Relaxed structures: FeCoPt

In FeCoPt, a fraction x of the Co atoms was replaced by Ni. Every composition used one cell of 12 atoms with 4 of these sites, and the atoms and the lattice relaxed.

FeCoPt (Cmcm), spin-polarized, relaxed in r2SCAN (VASP):
{"group": "Cmcm", "cell": {"a": 4.128, "b": 7.15, "c": 5.232}, "sites": [["Co", "4c", 0, 0.3333, 0.75], ["Fe", "4c", 0, 0.3334, 0.25], ["Pt", "4a", 0, 0, 0]]}

FeCoPt (Cmcm), spin-polarized, relaxed in PBEsol (VASP):
{"group": "Cmcm", "cell": {"a": 4.08, "b": 7.069, "c": 5.182}, "sites": [["Co", "4c", 0, 0.3333, 0.75], ["Fe", "4c", 0, 0.3333, 0.25], ["Pt", "4a", 0, 0, 0]]}

Fe4Co3NiPt4 (Imm2), spin-polarized, relaxed in PBEsol (VASP):
{"group": "Imm2", "cell": {"a": 4.075, "b": 10.385, "c": 7.065}, "sites": [["Co", "2b", 0, 0.5, 0.3331], ["Co", "4d", 0, 0.2502, 0.6665], ["Fe", "2a", 0, 0, 0.6682], ["Fe", "2b", 0, 0.5, 0.666], ["Fe", "4d", 0, 0.2508, 0.3331], ["Ni", "2a", 0, 0, 0.3349], ["Pt", "4d", 0, 0.1253, 0.9992], ["Pt", "4d", 0, 0.3746, 0.0001]]}

Fe2CoNiPt2 (Amm2), spin-polarized, relaxed in r2SCAN (VASP):
{"group": "Amm2", "cell": {"a": 5.259, "b": 4.114, "c": 7.123}, "sites": [["Co", "2a", 0, 0, 0.6666], ["Fe", "2a", 0, 0, 0.3334], ["Fe", "2b", 0.5, 0, 0.6666], ["Ni", "2b", 0.5, 0, 0.3334], ["Pt", "4c", 0.2499, 0, 0]]}

Fe2CoNiPt2 (started in Amm2), spin-polarized, relaxed in PBEsol (VASP):
{"group": "P-6m2", "cell": {"a": 4.075, "c": 5.201}, "sites": [["Co", "1a", 0, 0, 0], ["Fe", "1b", 0, 0, 0.5], ["Fe", "1c", "1/3", "2/3", 0], ["Ni", "1d", "1/3", "2/3", 0.5], ["Pt", "2i", "2/3", "1/3", 0.2492]]}

Fe4CoNi3Pt4 (Imm2), spin-polarized, relaxed in PBEsol (VASP):
{"group": "Imm2", "cell": {"a": 4.077, "b": 10.416, "c": 7.059}, "sites": [["Co", "2b", 0, 0.5, 0.6664], ["Fe", "2a", 0, 0, 0.3324], ["Fe", "2b", 0, 0.5, 0.334], ["Fe", "4d", 0, 0.2496, 0.6667], ["Ni", "2a", 0, 0, 0.6663], ["Ni", "4d", 0, 0.2498, 0.3333], ["Pt", "4d", 0, 0.1249, 0.0014], ["Pt", "4d", 0, 0.3751, 0.999]]}

FeNiPt (Cmcm), spin-polarized, relaxed in r2SCAN (VASP):
{"group": "Cmcm", "cell": {"a": 4.11, "b": 7.117, "c": 5.266}, "sites": [["Fe", "4c", 0, 0.3334, 0.25], ["Ni", "4c", 0, 0.3333, 0.75], ["Pt", "4a", 0, 0, 0]]}

FeNiPt (Cmcm), spin-polarized, relaxed in PBEsol (VASP):
{"group": "Cmcm", "cell": {"a": 4.077, "b": 7.059, "c": 5.221}, "sites": [["Fe", "4c", 0, 0.3333, 0.25], ["Ni", "4c", 0, 0.3333, 0.75], ["Pt", "4a", 0, 0, 0]]}
